Relaxed structures: Hf2ZnN

Biaxial strain was applied to Hf2ZnN in the (0001) plane. Positive strain is tensile. Indices refer to the conventional cell of the ordered crystal (R-3m). The atoms and the rest of the lattice relaxed, so that the only stress is the imposed one.

Hf2ZnN (R-3m), relaxed in optB86b-vdW (VASP):
{"group": "R-3m", "cell": {"a": 3.209, "c": 20.612}, "sites": [["Hf", "6c", 0, 0, 0.2272], ["N", "3b", 0, 0, 0.5], ["Zn", "3a", 0, 0, 0]]}

Hf2ZnN (R-3m), relaxed in MS-B86bl (VASP):
{"group": "R-3m", "cell": {"a": 3.208, "c": 20.628}, "sites": [["Hf", "6c", 0, 0, 0.2269], ["N", "3b", 0, 0, 0.5], ["Zn", "3a", 0, 0, 0]]}

Hf2ZnN (R-3m), -2.4% biaxial strain in the (0001) plane, relaxed in r2SCAN (our DFT code):
{"group": "R-3m", "cell": {"a": 3.137, "c": 21.052}, "sites": [["Hf", "6c", 0, 0, 0.2278], ["N", "3b", 0, 0, 0.5], ["Zn", "3a", 0, 0, 0]]}

Hf2ZnN (R-3m), -2.4% biaxial strain in the (0001) plane, relaxed in PBEsol (our DFT code):
{"group": "R-3m", "cell": {"a": 3.12, "c": 20.971}, "sites": [["Hf", "6c", 0, 0, 0.2275], ["N", "3b", 0, 0, 0.5], ["Zn", "3a", 0, 0, 0]]}

Hf2ZnN (R-3m), -2.4% biaxial strain in the (0001) plane, relaxed in optB86b-vdW (VASP):
{"group": "R-3m", "cell": {"a": 3.132, "c": 21.075}, "sites": [["Hf", "6c", 0, 0, 0.2276], ["N", "3b", 0, 0, 0.5], ["Zn", "3a", 0, 0, 0]]}

Hf2ZnN (R-3m), -2.4% biaxial strain in the (0001) plane, relaxed in r2SCAN+D3(BJ)-ATM (our DFT code):
{"group": "R-3m", "cell": {"a": 3.13, "c": 20.981}, "sites": [["Hf", "6c", 0, 0, 0.228], ["N", "3b", 0, 0, 0.5], ["Zn", "3a", 0, 0, 0]]}

Hf2ZnN (R-3m), -2.4% biaxial strain in the (0001) plane, relaxed in MS-B86bl (VASP):
{"group": "R-3m", "cell": {"a": 3.131, "c": 21.112}, "sites": [["Hf", "6c", 0, 0, 0.2273], ["N", "3b", 0, 0, 0.5], ["Zn", "3a", 0, 0, 0]]}

Hf2ZnN (R-3m), -2.4% biaxial strain in the (0001) plane, relaxed in HSE06 (our DFT code):
{"group": "R-3m", "cell": {"a": 3.145, "c": 21.229}, "sites": [["Hf", "6c", 0, 0, 0.2267], ["N", "3b", 0, 0, 0.5], ["Zn", "3a", 0, 0, 0]]}

Hf2ZnN (R-3m), -1.2% biaxial strain in the (0001) plane, relaxed in r2SCAN (our DFT code):
{"group": "R-3m", "cell": {"a": 3.176, "c": 20.824}, "sites": [["Hf", "6c", 0, 0, 0.2277], ["N", "3b", 0, 0, 0.5], ["Zn", "3a", 0, 0, 0]]}

Hf2ZnN (R-3m), -1.2% biaxial strain in the (0001) plane, relaxed in PBEsol (our DFT code):
{"group": "R-3m", "cell": {"a": 3.158, "c": 20.735}, "sites": [["Hf", "6c", 0, 0, 0.2273], ["N", "3b", 0, 0, 0.5], ["Zn", "3a", 0, 0, 0]]}

Hf2ZnN (R-3m), -1.2% biaxial strain in the (0001) plane, relaxed in optB86b-vdW (VASP):
{"group": "R-3m", "cell": {"a": 3.171, "c": 20.839}, "sites": [["Hf", "6c", 0, 0, 0.2275], ["N", "3b", 0, 0, 0.5], ["Zn", "3a", 0, 0, 0]]}

Hf2ZnN (R-3m), -1.2% biaxial strain in the (0001) plane, relaxed in r2SCAN+D3(BJ)-ATM (our DFT code):
{"group": "R-3m", "cell": {"a": 3.168, "c": 20.752}, "sites": [["Hf", "6c", 0, 0, 0.2279], ["N", "3b", 0, 0, 0.5], ["Zn", "3a", 0, 0, 0]]}

Hf2ZnN (R-3m), -1.2% biaxial strain in the (0001) plane, relaxed in MS-B86bl (VASP):
{"group": "R-3m", "cell": {"a": 3.17, "c": 20.855}, "sites": [["Hf", "6c", 0, 0, 0.2272], ["N", "3b", 0, 0, 0.5], ["Zn", "3a", 0, 0, 0]]}

Hf2ZnN (R-3m), -1.2% biaxial strain in the (0001) plane, relaxed in HSE06 (our DFT code):
{"group": "R-3m", "cell": {"a": 3.184, "c": 21.003}, "sites": [["Hf", "6c", 0, 0, 0.2265], ["N", "3b", 0, 0, 0.5], ["Zn", "3a", 0, 0, 0]]}

Hf2ZnN (R-3m), +1.2% biaxial strain in the (0001) plane, relaxed in r2SCAN (our DFT code):
{"group": "R-3m", "cell": {"a": 3.253, "c": 20.418}, "sites": [["Hf", "6c", 0, 0, 0.2272], ["N", "3b", 0, 0, 0.5], ["Zn", "3a", 0, 0, 0]]}

Hf2ZnN (R-3m), +1.2% biaxial strain in the (0001) plane, relaxed in PBEsol (our DFT code):
{"group": "R-3m", "cell": {"a": 3.235, "c": 20.309}, "sites": [["Hf", "6c", 0, 0, 0.2269], ["N", "3b", 0, 0, 0.5], ["Zn", "3a", 0, 0, 0]]}

Hf2ZnN (R-3m), +1.2% biaxial strain in the (0001) plane, relaxed in optB86b-vdW (VASP):
{"group": "R-3m", "cell": {"a": 3.248, "c": 20.402}, "sites": [["Hf", "6c", 0, 0, 0.227], ["N", "3b", 0, 0, 0.5], ["Zn", "3a", 0, 0, 0]]}

Hf2ZnN (R-3m), +1.2% biaxial strain in the (0001) plane, relaxed in r2SCAN+D3(BJ)-ATM (our DFT code):
{"group": "R-3m", "cell": {"a": 3.245, "c": 20.344}, "sites": [["Hf", "6c", 0, 0, 0.2274], ["N", "3b", 0, 0, 0.5], ["Zn", "3a", 0, 0, 0]]}

Hf2ZnN (R-3m), +1.2% biaxial strain in the (0001) plane, relaxed in MS-B86bl (VASP):
{"group": "R-3m", "cell": {"a": 3.246, "c": 20.431}, "sites": [["Hf", "6c", 0, 0, 0.2267], ["N", "3b", 0, 0, 0.5], ["Zn", "3a", 0, 0, 0]]}

Hf2ZnN (R-3m), +1.2% biaxial strain in the (0001) plane, relaxed in HSE06 (our DFT code):
{"group": "R-3m", "cell": {"a": 3.261, "c": 20.621}, "sites": [["Hf", "6c", 0, 0, 0.226], ["N", "3b", 0, 0, 0.5], ["Zn", "3a", 0, 0, 0]]}

Hf2ZnN (R-3m), +2.4% biaxial strain in the (0001) plane, relaxed in r2SCAN (our DFT code):
{"group": "R-3m", "cell": {"a": 3.292, "c": 20.244}, "sites": [["Hf", "6c", 0, 0, 0.227], ["N", "3b", 0, 0, 0.5], ["Zn", "3a", 0, 0, 0]]}

Hf2ZnN (R-3m), +2.4% biaxial strain in the (0001) plane, relaxed in PBEsol (our DFT code):
{"group": "R-3m", "cell": {"a": 3.273, "c": 20.127}, "sites": [["Hf", "6c", 0, 0, 0.2267], ["N", "3b", 0, 0, 0.5], ["Zn", "3a", 0, 0, 0]]}

Hf2ZnN (R-3m), +2.4% biaxial strain in the (0001) plane, relaxed in optB86b-vdW (VASP):
{"group": "R-3m", "cell": {"a": 3.286, "c": 20.217}, "sites": [["Hf", "6c", 0, 0, 0.2268], ["N", "3b", 0, 0, 0.5], ["Zn", "3a", 0, 0, 0]]}

Hf2ZnN (R-3m), +2.4% biaxial strain in the (0001) plane, relaxed in r2SCAN+D3(BJ)-ATM (our DFT code):
{"group": "R-3m", "cell": {"a": 3.284, "c": 20.168}, "sites": [["Hf", "6c", 0, 0, 0.2273], ["N", "3b", 0, 0, 0.5], ["Zn", "3a", 0, 0, 0]]}

Hf2ZnN (R-3m), +2.4% biaxial strain in the (0001) plane, relaxed in MS-B86bl (VASP):
{"group": "R-3m", "cell": {"a": 3.285, "c": 20.259}, "sites": [["Hf", "6c", 0, 0, 0.2265], ["N", "3b", 0, 0, 0.5], ["Zn", "3a", 0, 0, 0]]}

Hf2ZnN (R-3m), +2.4% biaxial strain in the (0001) plane, relaxed in HSE06 (our DFT code):
{"group": "R-3m", "cell": {"a": 3.3, "c": 20.478}, "sites": [["Hf", "6c", 0, 0, 0.2259], ["N", "3b", 0, 0, 0.5], ["Zn", "3a", 0, 0, 0]]}

Hf2ZnN (R-3m), +2.4% biaxial strain in the (0001) plane, other dimensions held, relaxed in r2SCAN (our DFT code):
{"group": "R-3m", "cell": {"a": 3.292, "c": 20.616}, "sites": [["Hf", "6c", 0, 0, 0.2263], ["N", "3b", 0, 0, 0.5], ["Zn", "3a", 0, 0, 0]]}

Hf2ZnN (R-3m), +2.4% biaxial strain in the (0001) plane, other dimensions held, relaxed in PBEsol (our DFT code):
{"group": "R-3m", "cell": {"a": 3.273, "c": 20.512}, "sites": [["Hf", "6c", 0, 0, 0.226], ["N", "3b", 0, 0, 0.5], ["Zn", "3a", 0, 0, 0]]}

Hf2ZnN (R-3m), +2.4% biaxial strain in the (0001) plane, other dimensions held, relaxed in optB86b-vdW (VASP):
{"group": "R-3m", "cell": {"a": 3.286, "c": 20.613}, "sites": [["Hf", "6c", 0, 0, 0.2261], ["N", "3b", 0, 0, 0.5], ["Zn", "3a", 0, 0, 0]]}

Hf2ZnN (R-3m), +2.4% biaxial strain in the (0001) plane, other dimensions held, relaxed in r2SCAN+D3(BJ)-ATM (our DFT code):
{"group": "R-3m", "cell": {"a": 3.284, "c": 20.545}, "sites": [["Hf", "6c", 0, 0, 0.2266], ["N", "3b", 0, 0, 0.5], ["Zn", "3a", 0, 0, 0]]}

Hf2ZnN (R-3m), +2.4% biaxial strain in the (0001) plane, other dimensions held, relaxed in MS-B86bl (VASP):
{"group": "R-3m", "cell": {"a": 3.285, "c": 20.629}, "sites": [["Hf", "6c", 0, 0, 0.2258], ["N", "3b", 0, 0, 0.5], ["Zn", "3a", 0, 0, 0]]}

Hf2ZnN (R-3m), +2.4% biaxial strain in the (0001) plane, other dimensions held, relaxed in HSE06 (our DFT code):
{"group": "R-3m", "cell": {"a": 3.3, "c": 20.802}, "sites": [["Hf", "6c", 0, 0, 0.2253], ["N", "3b", 0, 0, 0.5], ["Zn", "3a", 0, 0, 0]]}
